Orthorhombic Rh2CdLi3 from first principles

This crystal was modelled from Rh2AgZn3 (Cmmm) by replacing Ag by Cd, then replacing Zn by Li.

Method
Structure relaxed by r2SCAN in a DFT program. Relaxed separately: r2SCAN+D3(BJ).

Computing times, on virtual CPUs of a shared AMD EPYC server
Method | k-points | One run
r2SCAN | 10×10×11 | 91 s on 1 CPU
r2SCAN+D3(BJ) | 10×10×11 | 38 s on 1 CPU
PBEsol+DMFT (w2dynamics) | 8×8×8 | not given
One run is the wall time to compute the 6-atom cell from scratch, at fixed geometry with those k-points, plus any analysis of its bands, orbitals and charges, which differs between methods. DMFT's k-points and times are for primitive cells, which can have fewer atoms, and one run covers its bands and all the iterations of its loop.

The cell's proportions changed by 76% as it relaxed. A machine-learned potential finds that this structure, once disturbed, distorts and gains at least 11 meV per atom. The density of states is a broadened average over interpolated bands, and can be 20% or more from the value at the Fermi level itself.

Properties
Property | r2SCAN | r2SCAN+D3(BJ)
Formation energy (eV/atom) | −0.193 | −0.207
Volume per atom (Å³) | 14.46 | 14.08
Density of states at E_F (states/eV per atom) | 0.42 | 0.41
Highest phonon at Γ (cm⁻¹) | 444 | n/a

It has no band gap in r2SCAN, and the states at the Fermi level are mainly Rh d. The machine-learned potential PET-MAD-S 1.6 has no result, as it relaxes the parent to another structure. Dynamical mean-field theory (PBEsol+DMFT in w2dynamics; U = 4.5 eV and J = 0.67 eV on Rh d) describes the paramagnet at 600 K. Such results depend on U and J. The paramagnet is a Fermi liquid. It has a mass enhancement of 1.2 and no large unscreened d moment.

Stability
At 0 K, r2SCAN finds it unstable, with imaginary vibration at the zone centre (down to 110i cm⁻¹).

Structure
The crystal is orthorhombic (Cmmm). Its primitive cell in JSON:
{"lattice_angstrom": [[2.2832, -4.3184, 0.0], [2.2832, 4.3184, 0.0], [0.0, 0.0, 4.3998]], "species": ["Li", "Li", "Li", "Rh", "Rh", "Cd"], "fractional": [[0.5, 0.5, 0.5], [0.8131, 0.1869, 0.5], [0.1869, 0.8131, 0.5], [0.6713, 0.3287, 0.0], [0.3287, 0.6713, 0.0], [0.0, 0.0, 0.0]]}